Relaxed structures: InSiTe3

In InSiTe3, one Si atom in 6 was replaced by Nb, Rh or W. All runs used one cell of 30 atoms, in which the atoms and the lattice relaxed.

Nb substituting for Si in InSiTe3 (P-31m), 1 in 6, relaxed in r2SCAN+rVV10 (our DFT code):
{"group": "R3m", "cell": {"a": 12.368, "c": 20.737}, "sites": [["In", "18c", 0.0009, 0.3338, 0.34], ["Nb", "3a", 0, 0, 0.8822], ["Si", "3a", 0, 0, 0.0105], ["Si", "3a", 0, 0, 0.2845], ["Si", "3a", 0, 0, 0.3961], ["Si", "3a", 0, 0, 0.6112], ["Si", "3a", 0, 0, 0.7222], ["Te", "9b", 0.0909, 0.5454, 0.5769], ["Te", "9b", 0.1077, 0.5538, 0.2473], ["Te", "9b", 0.1083, 0.5542, 0.9162], ["Te", "9b", 0.2019, 0.1009, 0.0803], ["Te", "9b", 0.2175, 0.1088, 0.7665], ["Te", "9b", 0.2209, 0.4418, 0.0972]]}

Nb substituting for Si in InSiTe3 (P-31m), 1 in 6, relaxed in rVV10 (our DFT code):
{"group": "R3m", "cell": {"a": 12.631, "c": 20.762}, "sites": [["In", "18c", 0.0013, 0.3344, 0.3406], ["Nb", "3a", 0, 0, 0.8823], ["Si", "3a", 0, 0, 0.0125], ["Si", "3a", 0, 0, 0.283], ["Si", "3a", 0, 0, 0.3961], ["Si", "3a", 0, 0, 0.6096], ["Si", "3a", 0, 0, 0.7219], ["Te", "9b", 0.0916, 0.5458, 0.5743], ["Te", "9b", 0.1089, 0.5545, 0.2447], ["Te", "9b", 0.1093, 0.5546, 0.9139], ["Te", "9b", 0.2, 0.1, 0.0831], ["Te", "9b", 0.2153, 0.1077, 0.7684], ["Te", "9b", 0.2216, 0.4432, 0.0993]]}

Rh substituting for Si in InSiTe3 (P-31m), 1 in 6, spin-polarized, relaxed in r2SCAN+rVV10 (our DFT code):
{"group": "R3m", "cell": {"a": 12.224, "c": 21.619}, "sites": [["In", "18c", 0.0004, 0.3334, 0.3368], ["Rh", "3a", 0, 0, 0.926], ["Si", "3a", 0, 0, 0.0298], ["Si", "3a", 0, 0, 0.2826], ["Si", "3a", 0, 0, 0.3897], ["Si", "3a", 0, 0, 0.6139], ["Si", "3a", 0, 0, 0.7207], ["Te", "9b", 0.0958, 0.5479, 0.5799], ["Te", "9b", 0.1059, 0.553, 0.2471], ["Te", "9b", 0.1073, 0.5536, 0.9142], ["Te", "9b", 0.2147, 0.1074, 0.0831], ["Te", "9b", 0.2206, 0.4412, 0.0914], ["Te", "9b", 0.2207, 0.4413, 0.4232]]}

Rh substituting for Si in InSiTe3 (P-31m), 1 in 6, spin-polarized, relaxed in rVV10 (our DFT code):
{"group": "R3m", "cell": {"a": 12.458, "c": 21.446}, "sites": [["In", "18c", 0.0002, 0.3335, 0.3369], ["Rh", "3a", 0, 0, 0.925], ["Si", "3a", 0, 0, 0.0317], ["Si", "3a", 0, 0, 0.2812], ["Si", "3a", 0, 0, 0.3906], ["Si", "3a", 0, 0, 0.6128], ["Si", "3a", 0, 0, 0.7218], ["Te", "9b", 0.0964, 0.5482, 0.5768], ["Te", "9b", 0.1071, 0.5535, 0.2444], ["Te", "9b", 0.1084, 0.5542, 0.9112], ["Te", "9b", 0.214, 0.107, 0.0863], ["Te", "9b", 0.2211, 0.4423, 0.4257], ["Te", "9b", 0.2213, 0.4425, 0.0942]]}

W substituting for Si in InSiTe3 (P-31m), 1 in 6, relaxed in r2SCAN+rVV10 (our DFT code):
{"group": "R3m", "cell": {"a": 12.373, "c": 20.52}, "sites": [["In", "18c", 0.0001, 0.3329, 0.3397], ["Si", "3a", 0, 0, 0.009], ["Si", "3a", 0, 0, 0.2832], ["Si", "3a", 0, 0, 0.3959], ["Si", "3a", 0, 0, 0.612], ["Si", "3a", 0, 0, 0.7242], ["Te", "9b", 0.0939, 0.5469, 0.5756], ["Te", "9b", 0.1082, 0.5541, 0.2471], ["Te", "9b", 0.1088, 0.5544, 0.9148], ["Te", "9b", 0.2012, 0.1006, 0.0802], ["Te", "9b", 0.2175, 0.1088, 0.7683], ["Te", "9b", 0.2211, 0.4423, 0.0977], ["W", "3a", 0, 0, 0.8863]]}

W substituting for Si in InSiTe3 (P-31m), 1 in 6, relaxed in rVV10 (our DFT code):
{"group": "R3m", "cell": {"a": 12.661, "c": 20.522}, "sites": [["In", "18c", 0.0019, 0.3337, 0.3402], ["Si", "3a", 0, 0, 0.0139], ["Si", "3a", 0, 0, 0.2802], ["Si", "3a", 0, 0, 0.3948], ["Si", "3a", 0, 0, 0.6104], ["Si", "3a", 0, 0, 0.7241], ["Te", "9b", 0.0957, 0.5478, 0.5738], ["Te", "9b", 0.11, 0.555, 0.2443], ["Te", "9b", 0.1108, 0.5554, 0.9108], ["Te", "9b", 0.2018, 0.1009, 0.0837], ["Te", "9b", 0.2154, 0.1077, 0.7704], ["Te", "9b", 0.2218, 0.1109, 0.4327], ["W", "3a", 0, 0, 0.8882]]}

W substituting for Si in InSiTe3 (P-31m), 1 in 6, relaxed in vdW-DF3-opt1 (Quantum ESPRESSO):
{"group": "R3m", "cell": {"a": 12.396, "c": 20.104}, "sites": [["In", "18c", 0.0007, 0.3334, 0.3407], ["Si", "3a", 0, 0, 0.0096], ["Si", "3a", 0, 0, 0.2804], ["Si", "3a", 0, 0, 0.3964], ["Si", "3a", 0, 0, 0.6081], ["Si", "3a", 0, 0, 0.7232], ["Te", "9b", 0.0943, 0.5471, 0.574], ["Te", "9b", 0.1066, 0.5533, 0.2444], ["Te", "9b", 0.1079, 0.554, 0.9119], ["Te", "9b", 0.2007, 0.1003, 0.0832], ["Te", "9b", 0.2162, 0.1081, 0.7712], ["Te", "9b", 0.2211, 0.4423, 0.1002], ["W", "3a", 0, 0, 0.883]]}
